Relaxed structures: Ga4NP2As

One point defect at a time was put into Ga4NP2As: P vacancy (site 1 of 2); Ga-on-P antisite (site 2 of 2); As-on-P antisite (site 2 of 2). The perfect cell has 32 atoms. Its lattice was held, and the atoms relaxed.

Ga4NP2As (Pm), relaxed in r2SCAN+D3(BJ)-ATM:
{"group": "Pm", "cell": {"a": 6.077, "b": 3.7, "c": 6.436, "beta": 90.36}, "sites": [["As", "1a", 0.1312, 0, 0.3366], ["Ga", "1a", 0.0131, 0, 0.705], ["Ga", "1a", 0.5258, 0, 0.3358], ["Ga", "1b", 0.0137, 0.5, 0.123], ["Ga", "1b", 0.4479, 0.5, 0.8327], ["N", "1b", 0.1217, 0.5, 0.8331], ["P", "1a", 0.6195, 0, 0.6826], ["P", "1b", 0.631, 0.5, 0.1513]]}

Ga4NP2As (Pm), relaxed in PBEsol0:
{"group": "Pm", "cell": {"a": 6.043, "b": 3.709, "c": 6.36, "beta": 90.53}, "sites": [["As", "1a", 0.1316, 0, 0.3368], ["Ga", "1a", 0.0124, 0, 0.7051], ["Ga", "1a", 0.5273, 0, 0.3337], ["Ga", "1b", 0.0148, 0.5, 0.1251], ["Ga", "1b", 0.4463, 0.5, 0.8313], ["N", "1b", 0.1209, 0.5, 0.8329], ["P", "1a", 0.6194, 0, 0.6837], ["P", "1b", 0.6314, 0.5, 0.1515]]}

Ga4NP2As (Pm), relaxed in HSE06:
{"group": "Pm", "cell": {"a": 6.102, "b": 3.725, "c": 6.475, "beta": 90.36}, "sites": [["As", "1a", 0.1312, 0, 0.3365], ["Ga", "1a", 0.0133, 0, 0.7053], ["Ga", "1a", 0.5266, 0, 0.3355], ["Ga", "1b", 0.0143, 0.5, 0.1225], ["Ga", "1b", 0.447, 0.5, 0.8327], ["N", "1b", 0.1216, 0.5, 0.8335], ["P", "1a", 0.619, 0, 0.6828], ["P", "1b", 0.631, 0.5, 0.151]]}

A neutral P vacancy (site 1 of 2) in Ga4NP2As (Pm), 32-atom cell, relaxed in r2SCAN:
31
Lattice="-6.0717 0 6.4409 6.1171 0 6.4841 6.0944 7.4264 0.0216" pbc="T T T"
N 0.749 1.88 1.073
Ga 0.065 0.046 1.869
P 3.764 3.746 2.118
As 0.761 0.014 4.266
Ga 3.188 0.052 4.279
As 0.882 3.743 4.315
As 6.856 3.7 4.287
Ga 3.314 4.098 4.437
Ga 3.314 7.042 4.437
P -2.235 1.735 5.437
P 3.86 1.978 5.458
Ga 6.202 1.837 5.689
Ga 0.108 1.876 5.667
Ga 0.063 5.57 5.652
Ga 6.177 5.57 5.657
N 0.771 1.833 7.536
Ga 2.758 1.825 7.544
Ga -3.336 1.889 7.522
N 0.755 5.57 7.526
N 6.842 5.57 7.529
Ga 8.857 5.57 7.542
Ga 2.663 5.57 7.729
Ga 0.087 3.667 8.332
P -2.273 0.008 8.449
Ga 6.256 3.736 8.382
Ga 6.256 7.404 8.382
P 3.821 3.706 8.471
P 9.881 7.394 8.602
Ga 3.21 3.662 10.741
As 6.999 7.397 10.799
P 3.856 5.57 11.914

A neutral P vacancy (site 1 of 2) in Ga4NP2As (Pm), 32-atom cell, relaxed in PBEsol:
31
Lattice="-6.0555 0 6.4256 6.1028 0 6.4705 6.0791 7.4131 0.0225" pbc="T T T"
N 0.743 1.874 1.079
Ga 0.066 0.031 1.846
P 3.751 3.747 2.134
As 0.741 0.022 4.249
Ga 3.173 0.041 4.261
As 0.904 3.737 4.3
As 6.821 3.684 4.271
Ga 3.342 4.097 4.468
Ga 3.342 7.022 4.468
P -2.232 1.749 5.432
P 3.848 1.958 5.455
Ga 0.059 5.56 5.632
Ga 6.156 5.56 5.637
Ga 6.188 1.819 5.685
Ga 0.109 1.887 5.662
N 0.766 1.833 7.527
Ga 2.748 1.812 7.54
Ga -3.331 1.894 7.518
N 0.757 5.56 7.5
N 6.801 5.56 7.509
Ga 8.814 5.56 7.538
Ga 2.68 5.56 7.634
Ga 0.089 3.675 8.294
P -2.265 0.007 8.419
P 3.815 3.7 8.441
Ga 6.239 3.723 8.361
Ga 6.239 7.397 8.361
P 9.854 7.372 8.605
Ga 3.197 3.666 10.709
As 7.007 7.383 10.77
P 3.84 5.56 11.899

A neutral P vacancy (site 1 of 2) in Ga4NP2As (Pm), 32-atom cell, relaxed in r2SCAN+D3(BJ)-ATM:
31
Lattice="-6.0568 0 6.4166 6.0973 0 6.4551 6.077 7.4006 0.0192" pbc="T T T"
N 0.747 1.874 1.071
Ga 0.066 0.044 1.864
P 3.756 3.737 2.114
As 0.757 0.006 4.248
Ga 3.176 0.049 4.255
As 0.883 3.73 4.295
As 6.834 3.695 4.267
Ga 3.311 4.087 4.43
Ga 3.311 7.014 4.43
P -2.228 1.732 5.416
P 3.849 1.968 5.435
Ga 0.109 1.868 5.64
Ga 0.057 5.55 5.627
Ga 6.105 5.55 5.636
Ga 6.186 1.832 5.659
N 0.767 1.826 7.507
Ga 2.75 1.815 7.516
Ga -3.327 1.886 7.497
N 0.751 5.55 7.494
N 6.814 5.55 7.497
Ga 8.821 5.55 7.507
Ga 2.661 5.55 7.667
Ga 0.086 3.656 8.299
Ga 6.234 3.723 8.346
Ga 6.234 7.378 8.346
P -2.265 0.005 8.409
P 3.812 3.695 8.428
P 9.853 7.364 8.569
Ga 3.196 3.651 10.69
As 6.98 7.371 10.75
P 3.839 5.55 11.865

A neutral P vacancy (site 1 of 2) in Ga4NP2As (Pm), 32-atom cell, relaxed in HSE06:
31
Lattice="-6.0816 0 6.4552 6.1227 0 6.4942 6.1021 7.4491 0.0195" pbc="T T T"
N 0.736 1.873 1.084
Ga 0.055 0.037 1.867
P 3.763 3.746 2.117
As 0.765 0.045 4.273
Ga 3.206 0.071 4.283
As 6.867 3.68 4.293
As 0.868 3.75 4.321
Ga 3.305 4.135 4.431
Ga 3.305 7.038 4.431
P -2.251 1.715 5.449
P 3.851 2.01 5.469
Ga 6.192 1.833 5.714
Ga 0.09 1.891 5.695
Ga 0.061 5.587 5.665
Ga 6.349 5.587 5.651
Ga -3.361 1.887 7.533
N 6.86 5.587 7.54
Ga 2.741 1.838 7.552
N 0.757 1.851 7.558
N 0.741 5.587 7.55
Ga 8.879 5.587 7.558
Ga 2.642 5.587 7.791
Ga 0.076 3.687 8.342
Ga 6.265 3.741 8.386
Ga 6.265 7.432 8.386
P -2.281 0.009 8.459
P 3.821 3.716 8.479
P 9.885 7.428 8.611
Ga 3.227 3.653 10.758
As 6.99 7.424 10.815
P 3.85 5.587 11.927

A neutral Ga-on-P antisite (site 2 of 2) in Ga4NP2As (Pm), 32-atom cell, relaxed in r2SCAN:
32
Lattice="-6.0717 0 6.4409 6.1171 0 6.4841 6.0944 7.4264 0.0216" pbc="T T T"
N 0.829 1.943 1.065
Ga 0.183 0 1.867
P 3.793 3.882 2.086
Ga -2.881 0 4.347
As 0.858 0 4.306
Ga 3.252 0 4.333
As 0.799 3.712 4.269
Ga 3.193 3.735 4.315
As 6.893 3.714 4.291
P -2.243 1.87 5.521
P 3.891 1.873 5.506
P 3.851 5.557 5.542
Ga 0.068 1.853 5.63
Ga 6.233 1.873 5.709
Ga 0.138 5.553 5.688
Ga 6.163 5.573 5.652
Ga 2.611 1.796 7.447
N 0.676 1.889 7.518
N 0.851 5.483 7.527
N 6.77 5.537 7.539
Ga 8.705 5.631 7.469
Ga -3.291 1.943 7.567
Ga 2.803 5.483 7.588
Ga 0.118 3.749 8.35
Ga 0.08 0 8.387
Ga 6.213 3.677 8.372
P -2.307 0 8.526
P 3.816 3.545 8.548
Ga 3.933 0 8.566
As 0.83 0 10.782
Ga 3.216 3.691 10.778
P 3.914 5.553 11.969

A neutral Ga-on-P antisite (site 2 of 2) in Ga4NP2As (Pm), 32-atom cell, relaxed in PBEsol:
32
Lattice="-6.0555 0 6.4256 6.1028 0 6.4705 6.0791 7.4131 0.0225" pbc="T T T"
N 0.825 1.934 1.07
Ga 0.196 0 1.849
P 3.784 3.867 2.072
Ga -2.875 0 4.32
As 0.86 0 4.288
Ga 3.261 0 4.331
As 0.795 3.705 4.256
Ga 3.194 3.72 4.303
As 6.875 3.708 4.278
P -2.238 1.864 5.503
P 3.884 1.871 5.518
P 3.841 5.549 5.526
Ga 0.071 1.848 5.621
Ga 6.151 5.565 5.644
Ga 6.222 1.87 5.704
Ga 0.143 5.543 5.681
Ga 2.597 1.793 7.456
N 0.664 1.889 7.508
N 0.849 5.479 7.518
N 6.743 5.524 7.53
Ga 8.676 5.62 7.478
Ga -3.283 1.937 7.552
Ga 2.796 5.476 7.575
Ga 0.116 3.741 8.324
Ga 6.195 3.672 8.346
Ga 0.079 0 8.354
P -2.302 0 8.503
Ga 3.931 0 8.517
P 3.808 3.547 8.52
As 0.822 0 10.747
Ga 3.217 3.693 10.751
P 3.908 5.543 11.966

A neutral Ga-on-P antisite (site 2 of 2) in Ga4NP2As (Pm), 32-atom cell, relaxed in r2SCAN+D3(BJ)-ATM:
32
Lattice="-6.0568 0 6.4166 6.0973 0 6.4551 6.077 7.4006 0.0192" pbc="T T T"
N 0.826 1.933 1.064
Ga 0.187 0 1.855
P 3.783 3.872 2.075
Ga -2.877 0 4.327
As 0.854 0 4.283
Ga 3.243 0 4.313
As 0.794 3.7 4.251
Ga 3.183 3.721 4.296
As 6.871 3.701 4.27
P -2.24 1.862 5.499
P 3.878 1.866 5.485
P 3.837 5.538 5.518
Ga 0.065 1.846 5.605
Ga 6.142 5.555 5.624
Ga 6.212 1.866 5.683
Ga 0.135 5.535 5.664
Ga 2.599 1.784 7.418
Ga 8.676 5.617 7.437
Ga -3.283 1.938 7.539
N 0.668 1.881 7.489
N 0.847 5.467 7.499
N 6.745 5.52 7.509
Ga 2.794 5.463 7.559
Ga 0.114 3.735 8.316
Ga 6.191 3.665 8.335
Ga 0.076 0 8.35
P -2.302 0 8.49
Ga 3.927 0 8.528
P 3.803 3.529 8.51
As 0.821 0 10.734
Ga 3.203 3.679 10.732
P 3.898 5.534 11.921

A neutral Ga-on-P antisite (site 2 of 2) in Ga4NP2As (Pm), 32-atom cell, relaxed in PBEsol0:
32
Lattice="-6.0135 0 6.3325 6.072 0 6.3877 6.0427 7.4172 0.0276" pbc="T T T"
N 0.827 1.948 1.065
Ga 0.227 0 1.829
P 3.765 3.928 2.047
As 0.861 0 4.242
As 0.795 3.71 4.209
As 6.838 3.707 4.237
Ga -2.849 0 4.288
Ga 3.245 0 4.259
Ga 3.176 3.737 4.253
P -2.228 1.869 5.439
P 3.869 1.871 5.406
Ga 0.063 1.851 5.535
P 3.814 5.548 5.467
Ga 6.193 1.869 5.633
Ga 0.151 5.548 5.605
Ga 6.105 5.566 5.562
Ga 2.567 1.762 7.3
Ga 8.609 5.655 7.327
N 0.659 1.879 7.408
N 0.856 5.469 7.425
N 6.702 5.538 7.435
Ga -3.255 1.97 7.464
Ga 2.788 5.448 7.492
Ga 0.125 3.744 8.219
Ga 6.168 3.673 8.247
Ga 0.077 0 8.253
P -2.285 0 8.363
Ga 3.953 0 8.449
P 3.794 3.489 8.407
As 0.832 0 10.614
Ga 3.205 3.681 10.613
P 3.898 5.547 11.766

A neutral Ga-on-P antisite (site 2 of 2) in Ga4NP2As (Pm), 32-atom cell, relaxed in HSE06:
32
Lattice="-6.0816 0 6.4552 6.1227 0 6.4942 6.1021 7.4491 0.0195" pbc="T T T"
N 0.836 1.959 1.067
Ga 0.219 0 1.859
P 3.798 3.945 2.093
As 0.858 0 4.315
Ga 3.264 0 4.333
As 0.795 3.724 4.276
As 6.897 3.725 4.296
Ga 3.198 3.757 4.323
Ga -2.884 0 4.387
P 3.897 1.881 5.499
P -2.256 1.881 5.552
Ga 0.058 1.859 5.636
P 3.846 5.568 5.571
Ga 6.246 1.88 5.721
Ga 0.144 5.569 5.701
Ga 6.16 5.59 5.656
Ga 2.588 1.77 7.418
Ga 8.69 5.679 7.437
N 0.662 1.888 7.528
N 0.856 5.49 7.542
N 6.764 5.562 7.548
Ga -3.295 1.978 7.596
Ga 2.807 5.471 7.616
Ga 0.067 0 8.401
Ga 6.217 3.686 8.384
Ga 0.115 3.764 8.365
P -2.321 0 8.535
Ga 3.972 0 8.63
P 3.818 3.504 8.568
As 0.824 0 10.802
Ga 3.219 3.692 10.798
P 3.917 5.568 11.974

A neutral As-on-P antisite (site 2 of 2) in Ga4NP2As (Pm), 32-atom cell, relaxed in r2SCAN:
32
Lattice="-6.0717 0 6.4409 6.1171 0 6.4841 6.0944 7.4264 0.0216" pbc="T T T"
N 0.763 1.862 1.077
Ga 0.144 0 1.904
P 3.783 3.714 2.068
Ga -2.896 0 4.342
As 0.826 0 4.299
Ga 3.228 0 4.315
As 0.812 3.716 4.285
Ga 3.215 3.72 4.298
As 6.907 3.71 4.307
P -2.231 1.866 5.488
P 3.866 1.869 5.49
P 3.864 5.56 5.51
Ga 0.098 1.861 5.659
Ga 6.198 1.861 5.695
Ga 0.103 5.565 5.674
Ga 6.192 5.565 5.68
Ga -3.324 1.862 7.541
N 0.753 1.872 7.532
Ga 2.731 1.898 7.524
Ga 8.826 5.528 7.546
N 0.786 5.564 7.539
Ga 2.77 5.565 7.562
N 6.848 5.554 7.554
Ga 0.11 0 8.367
Ga 0.107 3.718 8.366
Ga 6.201 3.708 8.388
P -2.289 0 8.514
As 3.81 0 8.529
P 3.806 3.713 8.53
As 0.823 0 10.762
Ga 3.237 3.707 10.76
P 3.888 5.557 11.953

A neutral As-on-P antisite (site 2 of 2) in Ga4NP2As (Pm), 32-atom cell, relaxed in PBEsol:
32
Lattice="-6.0555 0 6.4256 6.1028 0 6.4705 6.0791 7.4131 0.0225" pbc="T T T"
N 0.757 1.86 1.081
Ga 0.148 0 1.893
P 3.775 3.709 2.057
Ga -2.881 0 4.333
As 0.827 0 4.285
Ga 3.233 0 4.305
As 0.811 3.71 4.271
Ga 3.217 3.714 4.286
As 6.89 3.703 4.294
P -2.225 1.864 5.483
P 3.857 1.867 5.485
P 3.855 5.549 5.505
Ga 0.101 1.858 5.649
Ga 6.186 1.858 5.688
Ga 0.107 5.555 5.665
Ga 6.18 5.555 5.671
Ga -3.321 1.859 7.529
N 0.745 1.868 7.522
Ga 2.716 1.896 7.511
N 6.824 5.545 7.544
Ga 8.795 5.517 7.533
N 0.781 5.553 7.529
Ga 2.758 5.554 7.551
Ga 0.112 0 8.34
Ga 0.107 3.712 8.34
Ga 6.187 3.701 8.363
P -2.281 0 8.488
As 3.802 0 8.504
P 3.799 3.704 8.505
As 0.821 0 10.733
Ga 3.24 3.7 10.734
P 3.881 5.546 11.933

A neutral As-on-P antisite (site 2 of 2) in Ga4NP2As (Pm), 32-atom cell, relaxed in r2SCAN+D3(BJ)-ATM:
32
Lattice="-6.0568 0 6.4166 6.0973 0 6.4551 6.077 7.4006 0.0192" pbc="T T T"
N 0.76 1.856 1.075
Ga 0.144 0 1.895
P 3.774 3.701 2.056
Ga -2.89 0 4.325
As 0.823 0 4.28
Ga 3.218 0 4.295
As 0.808 3.703 4.266
Ga 3.204 3.707 4.278
As 6.885 3.697 4.285
P -2.227 1.86 5.468
P 3.853 1.863 5.467
P 3.85 5.541 5.487
Ga 0.095 1.855 5.635
Ga 0.1 5.546 5.65
Ga 6.177 1.855 5.669
Ga 6.172 5.546 5.654
Ga -3.319 1.855 7.512
N 0.747 1.865 7.504
Ga 2.719 1.891 7.494
N 0.78 5.545 7.511
Ga 2.758 5.545 7.532
N 6.824 5.536 7.524
Ga 8.796 5.509 7.513
Ga 0.108 0 8.331
Ga 0.104 3.705 8.331
Ga 6.181 3.695 8.35
P -2.283 0 8.478
As 3.799 0 8.491
P 3.795 3.699 8.492
As 0.816 0 10.715
Ga 3.224 3.694 10.713
P 3.873 5.538 11.903

A neutral As-on-P antisite (site 2 of 2) in Ga4NP2As (Pm), 32-atom cell, relaxed in PBEsol0:
32
Lattice="-6.0135 0 6.3325 6.072 0 6.3877 6.0427 7.4172 0.0276" pbc="T T T"
N 0.751 1.86 1.064
Ga 0.14 0 1.87
P 3.755 3.709 2.031
As 0.826 0 4.227
As 0.812 3.712 4.214
Ga 3.201 3.715 4.247
As 6.855 3.706 4.242
Ga -2.858 0 4.285
Ga 3.216 0 4.264
P -2.204 1.864 5.4
P 3.841 1.867 5.408
P 3.839 5.553 5.428
Ga 0.109 1.858 5.555
Ga 6.157 1.859 5.597
Ga 0.114 5.559 5.569
Ga 6.152 5.559 5.582
Ga -3.299 1.859 7.43
N 0.748 1.868 7.417
Ga 2.706 1.894 7.421
N 6.791 5.549 7.445
Ga 8.749 5.523 7.448
N 0.781 5.557 7.424
Ga 2.744 5.558 7.458
Ga 0.114 0 8.231
Ga 0.111 3.713 8.23
Ga 6.153 3.704 8.257
P -2.259 0 8.369
As 3.787 0 8.391
P 3.784 3.708 8.391
As 0.83 0 10.586
Ga 3.23 3.702 10.607
P 3.87 5.551 11.768

A neutral As-on-P antisite (site 2 of 2) in Ga4NP2As (Pm), 32-atom cell, relaxed in HSE06:
32
Lattice="-6.0816 0 6.4552 6.1227 0 6.4942 6.1021 7.4491 0.0195" pbc="T T T"
N 0.762 1.868 1.079
Ga 0.146 0 1.904
P 3.787 3.725 2.067
As 0.826 0 4.306
Ga 3.236 0 4.323
As 0.811 3.728 4.292
Ga 3.222 3.731 4.305
As 6.913 3.721 4.312
Ga -2.896 0 4.353
P -2.236 1.873 5.503
P 3.869 1.875 5.502
P 3.867 5.577 5.522
Ga 0.099 1.867 5.672
Ga 6.207 1.867 5.707
Ga 0.105 5.583 5.687
Ga 6.202 5.582 5.691
N 0.749 1.878 7.546
Ga 2.725 1.904 7.539
Ga -3.338 1.868 7.557
Ga 8.827 5.546 7.558
N 0.782 5.581 7.553
Ga 2.764 5.581 7.577
N 6.852 5.571 7.566
Ga 0.109 0 8.38
Ga 0.106 3.729 8.378
Ga 6.208 3.72 8.398
P -2.295 0 8.528
As 3.811 0 8.541
P 3.807 3.724 8.542
As 0.82 0 10.781
Ga 3.243 3.718 10.78
P 3.889 5.574 11.977
